Relaxed structures: SnGeSe3

One point defect at a time was put into SnGeSe3: Ge vacancy; Ge-on-Sn antisite; Sn interstitial. The perfect cell has 40 atoms. Its lattice was held, and the atoms relaxed.

A neutral Ge vacancy in SnGeSe3 (P21/c), 40-atom cell, relaxed in r2SCAN+rVV10:
39
Lattice="5.63 0 7.0046 0 10.4409 0 -9.3512 0 7.0564" pbc="T T T"
Sn 0.313 1.317 1.658
Sn -1.01 6.423 1.785
Se 1.003 5.024 2.633
Se 0.009 8.746 2.829
Ge -3.252 3.166 3.345
Se -1.402 1.859 3.934
Se -2.624 5.429 3.863
Se 2.232 2.098 4.537
Se -5.056 2.386 4.717
Sn -0.159 4.277 4.932
Sn -1.973 9.291 5.375
Se -5.341 7.247 6.069
Se -7.602 0.03 6.271
Se 0.326 10.263 6.472
Se -1.104 7.008 6.703
Ge 3.027 2.176 6.82
Ge -4.114 2.126 6.904
Se 2.627 6.777 6.92
Ge -7.163 8.339 7.152
Se -2.156 3.267 7.406
Se 4.827 3.569 7.354
Ge 0.803 8.143 7.535
Se -3.62 10.314 7.494
Se 3.705 0.07 7.624
Se -5.997 2.997 8.102
Se 1.276 3.039 8.215
Sn -3.128 6.016 8.659
Sn -1.319 0.889 8.777
Se -7.051 8.323 9.546
Se 1.192 8.674 9.831
Se -0.87 5.227 9.966
Se -2.536 8.459 10.118
Ge -5.259 3.055 10.373
Ge -0.556 7.413 10.813
Se -3.342 1.834 10.928
Se -4.752 5.253 11.029
Sn -4.34 9.59 12.202
Sn -2.497 4.269 12.306
Se -3.42 7.09 13.484

A neutral Ge vacancy in SnGeSe3 (P21/c), 40-atom cell, relaxed in rVV10:
39
Lattice="5.6593 0 7.1338 0 10.5355 0 -9.4316 0 7.2121" pbc="T T T"
Sn 0.355 1.286 1.738
Sn -1.011 6.443 1.81
Se 1.057 5.057 2.78
Se 0.074 8.861 2.872
Ge -3.349 3.176 3.447
Se -2.705 5.488 3.967
Se -1.465 1.824 4.054
Se 2.199 2.088 4.643
Se -5.203 2.316 4.807
Sn -0.203 4.316 5.112
Sn -2.143 9.402 5.464
Se -5.249 7.306 6.163
Se -7.641 0.069 6.454
Se 0.261 10.396 6.537
Se -1.159 7.039 6.769
Se 2.676 6.855 6.903
Ge 3.035 2.208 6.982
Ge -4.252 2.145 7.071
Ge -7.107 8.416 7.315
Se 4.888 3.628 7.545
Se -2.255 3.344 7.559
Ge 0.807 8.219 7.569
Se -3.719 10.387 7.701
Se 3.7 0.036 7.787
Se -6.148 3.1 8.292
Se 1.219 3.115 8.365
Sn -3.195 6.077 8.808
Sn -1.309 0.876 8.962
Se -7.047 8.351 9.793
Se 1.279 8.775 9.925
Se -0.874 5.266 10.139
Se -2.518 8.614 10.3
Ge -5.35 3.1 10.615
Ge -0.497 7.504 10.983
Se -3.398 1.816 11.161
Se -4.811 5.346 11.275
Sn -2.469 4.301 12.545
Sn -4.405 9.636 12.478
Se -3.367 7.118 13.75

A neutral Ge-on-Sn antisite in SnGeSe3 (P21/c), 40-atom cell, relaxed in r2SCAN+rVV10:
40
Lattice="5.63 0 7.0046 0 10.4409 0 -9.3512 0 7.0564" pbc="T T T"
Se -0.398 3.216 0.41
Ge 0.314 1.008 1.607
Sn -1.434 6.204 1.796
Se 0.942 5.162 2.807
Se -0.511 8.525 3.088
Ge -3.288 3.078 3.473
Ge 1.451 7.343 3.556
Se -1.301 1.91 3.873
Se -2.795 5.261 4.224
Se -5.075 2.087 4.739
Se 2.39 2.081 4.692
Sn -0.409 4.238 5.231
Sn -2.351 9.496 5.282
Se 2.298 7.319 5.812
Se -5.184 7.404 5.843
Se 0.024 0.051 6.333
Se -7.543 0.101 6.454
Se -1.461 7.141 6.615
Ge 3.218 2.116 6.947
Ge -4.238 2.131 7
Ge 0.511 8.306 7.072
Ge -6.988 8.35 7.129
Se -2.264 3.305 7.437
Se -3.716 10.39 7.73
Se 3.778 10.397 7.734
Se 1.465 3.128 8.229
Se -6.026 3.113 8.259
Sn -1.351 0.972 8.768
Sn -3.291 6.176 8.819
Se 1.375 8.327 9.322
Se -6.1 8.317 9.364
Se -0.912 5.177 9.868
Se -2.375 8.539 10.133
Ge -5.167 3.083 10.504
Ge -0.411 7.363 10.604
Se -3.196 1.908 10.951
Se -4.652 5.254 11.274
Sn -2.266 4.238 12.281
Sn -4.198 9.47 12.315
Se -3.29 7.131 13.644

A neutral Ge-on-Sn antisite in SnGeSe3 (P21/c), 40-atom cell, relaxed in rVV10:
40
Lattice="5.6593 0 7.1338 0 10.5355 0 -9.4316 0 7.2121" pbc="T T T"
Se -0.443 3.306 0.44
Ge 0.331 1.033 1.657
Sn -1.475 6.283 1.82
Se 0.956 5.186 2.863
Se -0.471 8.663 3.127
Ge -3.373 3.11 3.555
Ge 1.514 7.411 3.616
Se -1.355 1.881 3.972
Se -2.837 5.336 4.317
Se -5.193 2.055 4.83
Se 2.324 2.054 4.773
Sn -0.393 4.268 5.355
Sn -2.403 9.568 5.372
Se 2.382 7.343 5.934
Se -5.158 7.419 5.978
Se 0.028 0.077 6.458
Se -7.593 0.126 6.591
Se -1.439 7.154 6.726
Ge 3.176 2.138 7.086
Ge -4.341 2.144 7.154
Ge 0.558 8.383 7.205
Ge -6.995 8.427 7.274
Se -2.342 3.384 7.607
Se -3.768 10.456 7.891
Se 3.782 10.468 7.879
Se -6.166 3.182 8.424
Se 1.388 3.207 8.379
Sn -1.349 0.999 8.961
Sn -3.361 6.24 8.982
Se 1.443 8.445 9.517
Se -6.08 8.433 9.568
Se -0.922 5.193 10.06
Se -2.367 8.662 10.317
Ge -5.281 3.111 10.728
Ge -0.378 7.422 10.807
Se -3.284 1.873 11.195
Se -4.718 5.327 11.504
Sn -2.277 4.26 12.547
Sn -4.274 9.541 12.547
Se -3.293 7.142 13.903

A neutral Sn interstitial in SnGeSe3 (P21/c), 40-atom cell, relaxed in r2SCAN+rVV10:
41
Lattice="5.63 0 7.0046 0 10.4409 0 -9.3512 0 7.0564" pbc="T T T"
Sn 0.57 0.909 1.602
Sn -1.937 6.618 2.119
Se 0.691 5.235 2.77
Se -0.502 8.701 3.133
Ge 1.407 7.365 3.398
Ge -3.278 2.894 3.457
Se -1.218 1.889 3.928
Se -2.945 5.116 4.227
Se 2.294 2.048 4.691
Se -5.05 1.966 4.787
Sn -0.508 4.301 5.25
Sn -2.359 9.705 5.343
Se 2.305 7.817 5.552
Se -5.363 6.997 6.018
Se -1.677 7.109 6.205
Se -7.403 10.43 6.243
Sn 2.802 5.247 6.35
Se 0.067 10.328 6.622
Ge 3.235 1.936 6.914
Ge -4.216 2.114 7.046
Ge -7.084 8.227 7.033
Ge 0.375 7.987 7.346
Se -2.235 3.289 7.444
Se 5.092 3.308 7.379
Se 3.89 10.242 7.541
Se -3.754 10.388 7.85
Se -6.061 3.109 8.226
Se 1.417 2.764 8.262
Sn -2.966 6.147 8.443
Sn -1.262 0.766 8.867
Se -6.187 8.35 9.233
Se -0.737 5.191 9.773
Se -2.092 8.514 10.005
Se 1.706 8.512 9.953
Ge -5.261 3.037 10.486
Ge -0.18 7.311 10.697
Se -3.24 2 10.938
Se -4.839 5.288 11.15
Sn -4.106 9.499 12.079
Sn -2.421 4.374 12.241
Se -3.507 7.202 13.615

A neutral Sn interstitial in SnGeSe3 (P21/c), 40-atom cell, relaxed in rVV10:
41
Lattice="5.6593 0 7.1338 0 10.5355 0 -9.4316 0 7.2121" pbc="T T T"
Sn 0.594 0.926 1.713
Sn -1.796 6.572 2.115
Se 0.767 5.227 2.819
Se -0.489 8.759 3.214
Ge -3.422 2.968 3.512
Ge 1.486 7.421 3.484
Se -1.389 1.776 4.004
Se -2.954 5.212 4.343
Se 2.283 1.993 4.756
Se -5.239 1.983 4.862
Sn -0.524 4.169 5.361
Sn -2.505 9.663 5.467
Se 2.4 7.91 5.689
Se -5.287 7.138 6.13
Se -7.462 0.043 6.437
Sn 2.862 5.247 6.428
Se -1.629 7.07 6.379
Se 0.011 10.531 6.621
Ge 3.195 1.915 7.07
Ge -4.356 2.134 7.169
Ge -7.073 8.329 7.212
Se 5.107 3.336 7.542
Ge 0.427 8.199 7.474
Se -2.34 3.364 7.61
Se 3.883 10.287 7.763
Se -3.843 10.476 8.021
Se 1.322 2.888 8.353
Se -6.199 3.191 8.397
Sn -3.073 6.252 8.649
Sn -1.264 0.863 8.988
Se -6.155 8.474 9.468
Se -0.779 5.238 9.996
Se 1.692 8.647 10.022
Se -2.169 8.654 10.221
Ge -5.32 3.047 10.696
Ge -0.195 7.433 10.895
Se -3.257 1.965 11.169
Se -4.84 5.342 11.37
Sn -4.177 9.59 12.358
Sn -2.339 4.38 12.491
Se -3.475 7.206 13.885
